Magnetic moments of KBa3Cr8As8 (P-1)

The starting structure is that of KBa3Fe8As8 (P-1), with Fe replaced by Cr.

VASP relaxed the atoms and the lattice in PBE, with PBE PAW potentials (K_sv, Cr_pv, As, Ba_sv_GW), a 520 eV cutoff, Gaussian smearing of 0.1 eV and 4×4×4 k-points along the computed cell's own vectors. The spins are collinear and spin–orbit coupling is left out, so no moment has an orbital part. An atom's moment is the part within a sphere round it, so the atoms' moments needn't add up to the cell's. In a test, such moments on V to Ni lay typically 0.2 to 0.4 μB from measured ordered moments. In a test, a search of spin orders like the one below ended with antiparallel spins for three in four known antiferromagnets, and with parallel ones for seven in eight ferromagnets.

Computing times, on virtual CPUs of a shared Intel Xeon server
Method | k-points | Work | Runs | Total CPU time
PBE (VASP) | 4×4×4 | 1 cell of 20 atoms, relaxed | 12 | 27 h
A total includes any relaxation, mostly from another method's geometry, and further runs for band edges, spin states, other properties or references, whose cells and meshes can differ.

The PBE formation energy is against the pure elements, each relaxed by the same method, and has no fitted corrections. In a test on known compounds, such values lay typically 0.05 eV per atom from measured enthalpies, and over 0.18 in one case of ten. It doesn't show whether the crystal is stable against other compounds.

The crystal is triclinic (P-1). Its 20-atom cell in fractional coordinates:
a, b, c = 7.512, 7.863, 8.747 Å; α, β, γ = 116.69°, 96.61°, 105.2°
K 0 0 0
Cr 0.5036 0.6879 0.6242
Cr 0.5011 0.1876 0.6246
Cr 0.5014 0.9372 0.1271
Cr 0.4987 0.439 0.1254
Cr 0.4964 0.3121 0.3758
Cr 0.4989 0.8124 0.3754
Cr 0.5013 0.561 0.8746
Cr 0.4986 0.0628 0.8729
As 0.2794 0.4819 0.3204
As 0.2795 0.9787 0.3212
As 0.2844 0.7292 0.8201
As 0.2802 0.2314 0.8189
As 0.7206 0.5181 0.6796
As 0.7205 0.0213 0.6788
As 0.7198 0.7686 0.1811
As 0.7156 0.2708 0.1799
Ba 0.9998 0.2457 0.4904
Ba 0 0.5 0
Ba 0.0002 0.7543 0.5096

Spin moments in μB, in the same order of atoms:
PBE: 0.00 2.41 2.30 2.46 2.35 −2.41 −2.30 −2.35 −2.46 0.00 0.00 0.00 0.00 0.00 0.00 0.00 0.00 0.00 0.00 0.00

Property | Method and value
Net spin moment of the 20-atom cell | PBE gives 0.00 μB
Formation energy | PBE gives −0.451 eV/atom
Volume | PBE gives 21.45 Å³ per atom

In PBE the state given has antiparallel spins that cancel, and no gap or one of under 0.1 eV. Its spins started with sizes of 3 μB on Cr. The crystal was first relaxed from a start with parallel spins, and two other patterns of signs were then tried at that geometry. The lower lay 16 meV per atom of Cr below the first state, so it was relaxed in its turn and is the one given. The first had parallel spins, with a net moment of 19.55 μB for this cell. An order that wasn't tried may lie lower. The relaxation kept the symmetry of the atoms and their starting spins. Any distortions of under 0.02 Å were then averaged out.